Relaxed structures: Li6PO5Cl

In Li6PO5Cl, every O atom was replaced by S or Se. Each began in the structure of Li6PO5Cl, and the atoms and the lattice relaxed within its symmetry.

Li6PO5Cl (F-43m), relaxed in HSE06 (VASP):
{"group": "F-43m", "cell": {"a": 8.212}, "sites": [["Cl", "4c", 0.25, 0.25, 0.25], ["Li", "24f", 0, 0, 0.2332], ["O", "4a", 0, 0, 0], ["O", "16e", 0.1419, 0.1419, 0.6419], ["P", "4d", 0.25, 0.25, 0.75]]}

Li6PO5Cl (F-43m), relaxed in PBEsol (VASP):
{"group": "F-43m", "cell": {"a": 8.214}, "sites": [["Cl", "4c", 0.25, 0.25, 0.25], ["Li", "24f", 0, 0, 0.2333], ["O", "4a", 0, 0, 0], ["O", "16e", 0.1409, 0.1409, 0.6409], ["P", "4d", 0.25, 0.25, 0.75]]}

Li6PO5Cl (F-43m), relaxed in LDA (GPAW):
{"group": "F-43m", "cell": {"a": 8.156}, "sites": [["Cl", "4c", 0.25, 0.25, 0.25], ["Li", "24f", 0, 0, 0.2335], ["O", "4a", 0, 0, 0], ["O", "16e", 0.1404, 0.1404, 0.6404], ["P", "4d", 0.25, 0.25, 0.75]]}

Li6PO5Cl (F-43m), relaxed in LAK (VASP):
{"group": "F-43m", "cell": {"a": 8.235}, "sites": [["Cl", "4c", 0.25, 0.25, 0.25], ["Li", "24f", 0, 0, 0.2339], ["O", "4a", 0, 0, 0], ["O", "16e", 0.1418, 0.1418, 0.6418], ["P", "4d", 0.25, 0.25, 0.75]]}

Li6PS5Cl (F-43m), unstable to distortion according to a learned potential, relaxed in HSE06 (VASP):
{"group": "F-43m", "cell": {"a": 10.201}, "sites": [["Cl", "4c", 0.25, 0.25, 0.25], ["Li", "24f", 0, 0, 0.2266], ["P", "4d", 0.25, 0.25, 0.75], ["S", "4a", 0, 0, 0], ["S", "16e", 0.1348, 0.1348, 0.6348]]}

Li6PS5Cl (F-43m), unstable to distortion according to a learned potential, relaxed in PBEsol (VASP):
{"group": "F-43m", "cell": {"a": 10.148}, "sites": [["Cl", "4c", 0.25, 0.25, 0.25], ["Li", "24f", 0, 0, 0.2267], ["P", "4d", 0.25, 0.25, 0.75], ["S", "4a", 0, 0, 0], ["S", "16e", 0.1336, 0.1336, 0.6336]]}

Li6PS5Cl (F-43m), unstable to distortion according to a learned potential, relaxed in r2SCAN (VASP):
{"group": "F-43m", "cell": {"a": 10.193}, "sites": [["Cl", "4c", 0.25, 0.25, 0.25], ["Li", "24f", 0, 0, 0.2275], ["P", "4d", 0.25, 0.25, 0.75], ["S", "4a", 0, 0, 0], ["S", "16e", 0.1344, 0.1344, 0.6344]]}

Li6PS5Cl (F-43m), unstable to distortion according to a learned potential, relaxed in LDA (GPAW):
{"group": "F-43m", "cell": {"a": 10.034}, "sites": [["Cl", "4c", 0.25, 0.25, 0.25], ["Li", "24f", 0, 0, 0.2268], ["P", "4d", 0.25, 0.25, 0.75], ["S", "4a", 0, 0, 0], ["S", "16e", 0.1325, 0.1325, 0.6325]]}

Li6PS5Cl (F-43m), unstable to distortion according to a learned potential, relaxed in LAK (VASP):
{"group": "F-43m", "cell": {"a": 10.225}, "sites": [["Cl", "4c", 0.25, 0.25, 0.25], ["Li", "24f", 0, 0, 0.2271], ["P", "4d", 0.25, 0.25, 0.75], ["S", "4a", 0, 0, 0], ["S", "16e", 0.1346, 0.1346, 0.6346]]}

Li6PSe5Cl (F-43m), unstable to distortion according to a learned potential, relaxed in PBEsol (VASP):
{"group": "F-43m", "cell": {"a": 10.684}, "sites": [["Cl", "4c", 0.25, 0.25, 0.25], ["Li", "24f", 0, 0, 0.2255], ["P", "4d", 0.25, 0.25, 0.75], ["Se", "4a", 0, 0, 0], ["Se", "16e", 0.1304, 0.1304, 0.6304]]}

Li6PSe5Cl (F-43m), unstable to distortion according to a learned potential, relaxed in r2SCAN (VASP):
{"group": "F-43m", "cell": {"a": 10.742}, "sites": [["Cl", "4c", 0.25, 0.25, 0.25], ["Li", "24f", 0, 0, 0.2261], ["P", "4d", 0.25, 0.25, 0.75], ["Se", "4a", 0, 0, 0], ["Se", "16e", 0.1315, 0.1315, 0.6315]]}

Li6PSe5Cl (F-43m), unstable to distortion according to a learned potential, relaxed in LDA (GPAW):
{"group": "F-43m", "cell": {"a": 10.543}, "sites": [["Cl", "4c", 0.25, 0.25, 0.25], ["Li", "24f", 0, 0, 0.2257], ["P", "4d", 0.25, 0.25, 0.75], ["Se", "4a", 0, 0, 0], ["Se", "16e", 0.1295, 0.1295, 0.6295]]}

Li6PSe5Cl (F-43m), unstable to distortion according to a learned potential, relaxed in LAK (VASP):
{"group": "F-43m", "cell": {"a": 10.806}, "sites": [["Cl", "4c", 0.25, 0.25, 0.25], ["Li", "24f", 0, 0, 0.2259], ["P", "4d", 0.25, 0.25, 0.75], ["Se", "4a", 0, 0, 0], ["Se", "16e", 0.1316, 0.1316, 0.6316]]}
